Relaxed structures: GaB2As3

In GaB2As3, every Ga atom was replaced by Al or In. Each began in the structure of GaB2As3, and the atoms and the lattice relaxed within its symmetry.

GaB2As3 (Imm2), relaxed in r2SCAN (our DFT code):
{"group": "Imm2", "cell": {"a": 3.56, "b": 10.744, "c": 5.128}, "sites": [["As", "2a", 0, 0, 0.0532], ["As", "4d", 0, 0.316, 0.9763], ["B", "4d", 0, 0.171, 0.2479], ["Ga", "2b", 0, 0.5, 0.2485]]}

GaB2As3 (Imm2), relaxed in PBEsol+D3(BJ) (GPAW):
{"group": "Imm2", "cell": {"a": 3.518, "b": 10.649, "c": 5.092}, "sites": [["As", "2a", 0, 0, 0.9422], ["As", "4d", 0, 0.3143, 0.0258], ["B", "4d", 0, 0.1714, 0.7512], ["Ga", "2b", 0, 0.5, 0.7537]]}

AlB2As3 (Imm2), relaxed in r2SCAN (our DFT code):
{"group": "Imm2", "cell": {"a": 3.559, "b": 10.789, "c": 5.157}, "sites": [["Al", "2b", 0, 0.5, 0.2495], ["As", "2a", 0, 0, 0.0555], ["As", "4d", 0, 0.3156, 0.9754], ["B", "4d", 0, 0.1716, 0.2471]]}

AlB2As3 (Imm2), relaxed in PBEsol+D3(BJ) (GPAW):
{"group": "Imm2", "cell": {"a": 3.512, "b": 10.68, "c": 5.114}, "sites": [["Al", "2b", 0, 0.5, 0.2474], ["As", "2a", 0, 0, 0.0589], ["As", "4d", 0, 0.3144, 0.9739], ["B", "4d", 0, 0.1718, 0.248]]}

InB2As3 (Imm2), relaxed in PBEsol (VASP):
{"group": "Imm2", "cell": {"a": 3.594, "b": 10.968, "c": 5.317}, "sites": [["As", "2a", 0, 0, 0.0843], ["As", "4d", 0, 0.306, 0.9638], ["B", "4d", 0, 0.1734, 0.2475], ["In", "2b", 0, 0.5, 0.243]]}

InB2As3 (Imm2), held on the lattice of GaB2As3, relaxed in r2SCAN (our DFT code):
{"group": "Imm2", "cell": {"a": 3.561, "b": 10.743, "c": 5.127}, "sites": [["As", "2a", 0, 0, 0.0843], ["As", "4d", 0, 0.3057, 0.9631], ["B", "4d", 0, 0.1733, 0.2488], ["In", "2b", 0, 0.5, 0.2419]]}

InB2As3 (Imm2), held on the lattice of GaB2As3, relaxed in PBEsol (VASP):
{"group": "Imm2", "cell": {"a": 3.55, "b": 10.722, "c": 5.119}, "sites": [["As", "2a", 0, 0, 0.9141], ["As", "4d", 0, 0.305, 0.0379], ["B", "4d", 0, 0.1735, 0.7504], ["In", "2b", 0, 0.5, 0.7593]]}
